Computed properties of HfW2Si2C5 (R3m)

HfW2Si2C5 was modelled from HfNb2Si2C5 (R3m; itself made from SiC by substitution) by replacing Nb by W.

Our DFT code relaxed the cell in r2SCAN, with our DFT code's soft PAW datasets, plane waves to 500 eV, Gaussian smearing of 0.1 eV. A copy was also relaxed with the hybrid HSE06 (our DFT code), PBEsol (our DFT code) and the machine-learned potential PET-OMat-S.

Computing times, on virtual CPUs of a shared AMD EPYC server
Method | k-points | One run
r2SCAN (our DFT code) | 10×10×10 | 2.1 min on 1 CPU
PBEsol (our DFT code) | 10×10×10 | 83 s on 1 CPU
MN15-L (VASP) | 10×10×10 | not given
r2SCAN+SOC (our DFT code) | 10×10×10 | 2.3 min on 2 CPUs
HSE06 (our DFT code) | 10×10×10 | 54 s on 16 CPUs
PET-OMat-S | n/a | under 1 s on 1 CPU
One run is the wall time to compute the 10-atom cell from scratch, at fixed geometry with those k-points, plus any analysis of its bands, orbitals and charges, which differs between methods.

The formation energy's elemental references include diamond-cubic C. HSE06 tends to make a metal's bands too wide and its moments too large, so a GGA is often nearer to measurement. The density of states is a broadened average over interpolated bands, and can be 20% or more from the value at the Fermi level itself. A review of the runs doubts the density of states, as the average over energy may be far from the value at the Fermi level itself, and can even change the other way.

The crystal is trigonal (R3m). Its primitive cell in extended XYZ format, in Å:
10
Lattice="-3.1982 0 0 1.5991 -2.7697 0 1.5991 0.9232 14.0442" pbc="T T T"
C 0 0 5.503
C -1.599 -0.923 2.996
C 1.599 -0.923 10.924
C 0 -1.846 8.47
C 0 0 0.062
Si 0 0 3.567
Si 1.599 -0.923 9.065
W -1.599 -0.923 0.875
W 0 -1.846 6.364
Hf 0 -1.846 11.862

At 0 K, r2SCAN finds no imaginary vibration at the zone centre, though PBEsol finds a vibration that is very soft or unstable. In r2SCAN it is unstable against its elements.

Property | r2SCAN | HSE06 | PBEsol | PET-OMat-S
Formation energy (eV/atom) | 0.169 | 0.288 | 0.254 | 0.220
Volume per atom (Å³) | 12.44 | 12.36 | 12.31 | 12.59
Bulk modulus (GPa) | n/a | n/a | n/a | 194
Density of states at E_F (states/eV per atom) | 0.31 | 0.24 | 0.34 | n/a
Highest phonon at Γ (cm⁻¹) | 839 | n/a | 831 | 809

It has no band gap in r2SCAN. It has none in HSE06 either.